Relaxed structures: TlBiTe2

In TlBiTe2, every Tl atom was replaced by Li, Na or K. Each began in the structure of TlBiTe2, and the atoms and the lattice relaxed within its symmetry.

NaBiTe2 (R-3m), relaxed in PBE:
{"group": "R-3m", "cell": {"a": 4.511, "c": 22.927}, "sites": [["Bi", "3a", 0, 0, 0], ["Na", "3b", 0, 0, 0.5], ["Te", "6c", 0, 0, 0.2544]]}

KBiTe2 (R-3m), held on the lattice of TlBiTe2, relaxed in PBE:
{"group": "R-3m", "cell": {"a": 4.584, "c": 23.936}, "sites": [["Bi", "3a", 0, 0, 0], ["K", "3b", 0, 0, 0.5], ["Te", "6c", 0, 0, 0.2609]]}
